Crystal record: Nb4Rh (I4/m)

Nb4Rh was modelled from Ta4Rh (I4/m) by replacing Ta by Nb.

We optimised the atoms and lattice with plane-wave r2SCAN, keeping the symmetry. For comparison we relaxed it with the hybrid HSE06, PBEsol and the machine-learned potential SevenNet-l3i5.

Computing times, on virtual CPUs of a shared AMD EPYC server
Method | k-points | One run
r2SCAN | 12×12×12 | 76 s on 1 CPU
PBEsol | 12×12×12 | 54 s on 1 CPU
r2SCAN+SOC | 12×12×12 | 1.9 min on 2 CPUs
HSE06 | 10×10×10 | 45 s on 8 CPUs
SevenNet-l3i5 | n/a | under 1 s on 1 CPU
One run is the wall time to compute the 5-atom cell from scratch, at fixed geometry with those k-points, plus any analysis of its bands, orbitals and charges, which differs between methods.

HSE06 tends to make a metal's bands too wide and its moments too large, so a GGA is often nearer to measurement. The density of states is a broadened average over interpolated bands, and can be 20% or more from the value at the Fermi level itself.

data_Nb4Rh
_symmetry_space_group_name_H-M 'I4/m'
_symmetry_Int_Tables_number 87
_cell_length_a 7.183
_cell_length_b 7.183
_cell_length_c 3.317
_cell_angle_alpha 90
_cell_angle_beta 90
_cell_angle_gamma 90
loop_
_atom_site_label
_atom_site_fract_x
_atom_site_fract_y
_atom_site_fract_z
Rh1 0 0 0
Nb1 0.2009 0.3985 0

At 0 K, r2SCAN finds no imaginary vibration at the zone centre.

Formation energy (eV/atom): r2SCAN gives −0.220, HSE06 gives −0.275, PBEsol gives −0.196, SevenNet-l3i5 gives −0.191
Volume per atom (Å³): r2SCAN gives 17.12, HSE06 gives 16.90, PBEsol gives 16.70, SevenNet-l3i5 gives 17.76
Bulk modulus (GPa): PBEsol gives 206, SevenNet-l3i5 gives 179
Density of states at E_F (states/eV per atom): r2SCAN gives 0.68, HSE06 gives 0.51, PBEsol gives 0.72
Shear modulus (GPa): PBEsol gives 71, SevenNet-l3i5 gives 31
Debye temperature from elasticity (K): PBEsol gives 359, SevenNet-l3i5 gives 241
Highest phonon at Γ (cm⁻¹): r2SCAN gives 250, HSE06 gives 255, PBEsol gives 254, SevenNet-l3i5 gives 188

It has no band gap in r2SCAN, and the states at the Fermi level are mainly Nb d. It has none in HSE06 either.